Computed properties of Ca2Mg3Au (R-3m)

This crystal was modelled from Ca2Mg3Pd (R-3m) by replacing Pd by Au.

r2SCAN: meta-GGA DFT (our DFT code), gave the structure
PBEsol: plane-wave DFT (our DFT code), relaxed for itself

Computing times, on virtual CPUs of a shared AMD EPYC server
Method | k-points | One run
r2SCAN (our DFT code) | 7×7×7 | 35 s on 1 CPU
PBEsol (our DFT code) | 7×7×7 | 17 s on 1 CPU
r2SCAN+SOC (VASP) | 7×7×7 | not given
HSE06 (our DFT code) | 6×6×6 | 39 s on 4 CPUs
HSE12s (our DFT code) | 6×6×6 | 37 s on 4 CPUs
One run is the wall time to compute the 6-atom cell from scratch, at fixed geometry with those k-points, plus any analysis of its bands, orbitals and charges, which differs between methods.

The plasma energy is the unscreened one, from the bands' slopes on the Fermi surface, which was sampled on a fine grid of its own, and not on the k-mesh. It is not the plasmon's energy, which is shifted by transitions between bands. Among metals that have been measured, Drude fits to optical data mostly come within 10% of such values for simple and noble metals. They are up to about 40% lower for transition metals and their compounds, and lower still for strongly correlated ones. The mean over directions is a root mean square. Spin-orbit coupling can matter with Au: in tests on metals with 5d elements, it lowered the plasma energy by 5% typically and 17% at most. The resistivity is only the part that phonons cause in a perfect, ordered crystal, by the Boltzmann equation with harmonic phonons and no thermal expansion. In tests, half of 74 compounds measured 1.1 to 2 times r2SCAN's value, or 1.2 to 2.1 times PBEsol's, in part from their defects. A quarter measured more, carbides often several times as much, and a few about a third less than was computed. Spin-orbit coupling is left out, and can matter with Au: in tests with Ta, W, Re, Ir and Pt, leaving it out put the resistivity 4 to 36% low. The mean over directions is the inverse of the mean conductivity, and is near a polycrystal's value.

data_Ca2Mg3Au
_symmetry_space_group_name_H-M 'R-3m'
_symmetry_Int_Tables_number 166
_cell_length_a 5.991
_cell_length_b 5.991
_cell_length_c 14.502
_cell_angle_alpha 90
_cell_angle_beta 90
_cell_angle_gamma 120
loop_
_atom_site_label
_atom_site_fract_x
_atom_site_fract_y
_atom_site_fract_z
Mg1 0 0.5 0.5
Ca1 0 0 0.3727
Au1 0 0 0

At 0 K, r2SCAN finds no imaginary vibration in a supercell of 48 atoms, though the machine-learned potential SevenNet-l3i5 finds a vibration that is very soft or unstable.

Method | Formation energy (eV/atom) | Volume per atom (Å³) | Resistivity from phonons at 300 K (mean over directions), in μΩ cm | Drude plasma energy (mean over directions), in eV
r2SCAN | −0.329 | 25.04 | 14.2 | 5.48
PBEsol | −0.320 | 24.46 | 15.5 | 5.15

It has no band gap in r2SCAN. It has none in HSE06 or HSE12s either.